Relaxed structures: Mg2Zn3O5

Biaxial strain was applied to Mg2Zn3O5 in the (010) plane. Positive strain is tensile. Indices refer to the conventional cell of the ordered crystal (Imm2). On the cubic axes of the simpler crystal in which Mg and Zn aren't told apart, (010) is of the type {110}. The atoms and the rest of the lattice relaxed, so that the only stress is the imposed one.

Mg2Zn3O5 (Imm2), -3% biaxial strain in the (010) plane, relaxed in r2SCAN (VASP):
{"group": "Imm2", "cell": {"a": 3.132, "b": 16.562, "c": 4.421}, "sites": [["Mg", "4d", 0, 0.1996, 0.9996], ["O", "2b", 0, 0.5, 0.7555], ["O", "4d", 0, 0.1012, 0.7581], ["O", "4d", 0, 0.2983, 0.7566], ["Zn", "2a", 0, 0, 0.9863], ["Zn", "4d", 0, 0.3995, 0.9898]]}

Mg2Zn3O5 (Imm2), -3% biaxial strain in the (010) plane, relaxed in PBEsol (VASP):
{"group": "Imm2", "cell": {"a": 3.136, "b": 16.575, "c": 4.423}, "sites": [["Mg", "4d", 0, 0.1992, 0.0002], ["O", "2b", 0, 0.5, 0.2452], ["O", "4d", 0, 0.1007, 0.2432], ["O", "4d", 0, 0.2985, 0.2418], ["Zn", "2a", 0, 0, 0.0134], ["Zn", "4d", 0, 0.3997, 0.0104]]}

Mg2Zn3O5 (Imm2), -1.5% biaxial strain in the (010) plane, relaxed in r2SCAN (VASP):
{"group": "Imm2", "cell": {"a": 3.18, "b": 16.318, "c": 4.489}, "sites": [["Mg", "4d", 0, 0.3004, 0.0026], ["O", "2a", 0, 0, 0.7519], ["O", "4d", 0, 0.2017, 0.7527], ["O", "4d", 0, 0.3988, 0.7541], ["Zn", "2b", 0, 0.5, 0.9912], ["Zn", "4d", 0, 0.1006, 0.994]]}

Mg2Zn3O5 (Imm2), -1.5% biaxial strain in the (010) plane, relaxed in PBEsol (VASP):
{"group": "Imm2", "cell": {"a": 3.184, "b": 16.32, "c": 4.492}, "sites": [["Mg", "4d", 0, 0.3007, 0.003], ["O", "2a", 0, 0, 0.7509], ["O", "4d", 0, 0.2014, 0.7542], ["O", "4d", 0, 0.3993, 0.7528], ["Zn", "2b", 0, 0.5, 0.9912], ["Zn", "4d", 0, 0.1003, 0.994]]}

Mg2Zn3O5 (Imm2), +1.5% biaxial strain in the (010) plane, relaxed in r2SCAN (VASP):
{"group": "Imm2", "cell": {"a": 3.277, "b": 15.88, "c": 4.626}, "sites": [["Mg", "4d", 0, 0.1998, 0.0076], ["O", "2b", 0, 0.5, 0.7451], ["O", "4d", 0, 0.1011, 0.7478], ["O", "4d", 0, 0.2986, 0.7472], ["Zn", "2a", 0, 0, 0.9975], ["Zn", "4d", 0, 0.3996, 0.001]]}

Mg2Zn3O5 (Imm2), +1.5% biaxial strain in the (010) plane, relaxed in PBEsol (VASP):
{"group": "Imm2", "cell": {"a": 3.281, "b": 15.876, "c": 4.628}, "sites": [["Mg", "4d", 0, 0.3006, 0.0082], ["O", "2a", 0, 0, 0.7441], ["O", "4d", 0, 0.2012, 0.7484], ["O", "4d", 0, 0.3993, 0.7464], ["Zn", "2b", 0, 0.5, 0.9979], ["Zn", "4d", 0, 0.1002, 0.001]]}

Mg2Zn3O5 (Imm2), +3% biaxial strain in the (010) plane, relaxed in r2SCAN (VASP):
{"group": "Imm2", "cell": {"a": 3.325, "b": 15.701, "c": 4.694}, "sites": [["Mg", "4d", 0, 0.3002, 0.9906], ["O", "2a", 0, 0, 0.2575], ["O", "4d", 0, 0.2013, 0.2546], ["O", "4d", 0, 0.399, 0.2545], ["Zn", "2b", 0, 0.5, 0.9998], ["Zn", "4d", 0, 0.1002, 0.9967]]}

Mg2Zn3O5 (Imm2), +3% biaxial strain in the (010) plane, relaxed in PBEsol (VASP):
{"group": "Imm2", "cell": {"a": 3.33, "b": 15.691, "c": 4.697}, "sites": [["Mg", "4d", 0, 0.3005, 0.0103], ["O", "2a", 0, 0, 0.7414], ["O", "4d", 0, 0.2011, 0.7466], ["O", "4d", 0, 0.3993, 0.7441], ["Zn", "2b", 0, 0.5, 0], ["Zn", "4d", 0, 0.1001, 0.0033]]}

Mg2Zn3O5 (Imm2), +3% biaxial strain in the (010) plane, other dimensions held, relaxed in r2SCAN (VASP):
{"group": "Imm2", "cell": {"a": 3.325, "b": 16.087, "c": 4.694}, "sites": [["Mg", "4d", 0, 0.1997, 0.9928], ["O", "2b", 0, 0.5, 0.2547], ["O", "4d", 0, 0.1009, 0.2522], ["O", "4d", 0, 0.2988, 0.2524], ["Zn", "2a", 0, 0, 0.0019], ["Zn", "4d", 0, 0.3997, 0.9994]]}

Mg2Zn3O5 (Imm2), +3% biaxial strain in the (010) plane, other dimensions held, relaxed in PBEsol (VASP):
{"group": "Imm2", "cell": {"a": 3.33, "b": 16.086, "c": 4.697}, "sites": [["Mg", "4d", 0, 0.1994, 0.0084], ["O", "2b", 0, 0.5, 0.7438], ["O", "4d", 0, 0.1006, 0.7464], ["O", "4d", 0, 0.299, 0.7493], ["Zn", "2a", 0, 0, 0.997], ["Zn", "4d", 0, 0.4, 0.0005]]}
